Relaxed structures: Cs2NiO2

One point defect at a time was put into Cs2NiO2: O vacancy; Cs vacancy; Ni interstitial. The perfect cell has 25 atoms. Its lattice was held, and the atoms relaxed.

Cs2NiO2 (I4/mmm), spin-polarized, relaxed in PBEsol (VASP):
{"group": "I4/mmm", "cell": {"a": 4.353, "c": 13.395}, "sites": [["Cs", "4e", 0, 0, 0.3514], ["Ni", "2a", 0, 0, 0], ["O", "4e", 0, 0, 0.1256]]}

A neutral Cs vacancy in Cs2NiO2 (I4/mmm), 25-atom cell, spin-polarized, relaxed in PBEsol (VASP):
{"group": "I4", "cell": {"a": 9.733, "c": 13.395}, "sites": [["Cs", "2a", 0, 0, 0.8275], ["Cs", "8c", 0.0988, 0.2906, 0.3559], ["Cs", "8c", 0.1129, 0.2997, 0.0517], ["Ni", "2a", 0, 0, 0.1858], ["Ni", "8c", 0.1005, 0.315, 0.7026], ["O", "2a", 0, 0, 0.0611], ["O", "2a", 0, 0, 0.3102], ["O", "8c", 0.0989, 0.3045, 0.8272], ["O", "8c", 0.1043, 0.3266, 0.5786]]}

A neutral Ni interstitial in Cs2NiO2 (I4/mmm), 25-atom cell, spin-polarized, relaxed in PBEsol (VASP):
{"group": "I-4", "cell": {"a": 9.733, "c": 13.395}, "sites": [["Cs", "4e", 0, 0, 0.3576], ["Cs", "8g", 0.1008, 0.3015, 0.8536], ["Cs", "8g", 0.1388, 0.2658, 0.1367], ["Ni", "2a", 0, 0, 0], ["Ni", "2c", 0, 0.5, 0.25], ["Ni", "8g", 0.0802, 0.3307, 0.4717], ["O", "4e", 0, 0, 0.1261], ["O", "8g", 0.0739, 0.3023, 0.5976], ["O", "8g", 0.0744, 0.3705, 0.3465]]}
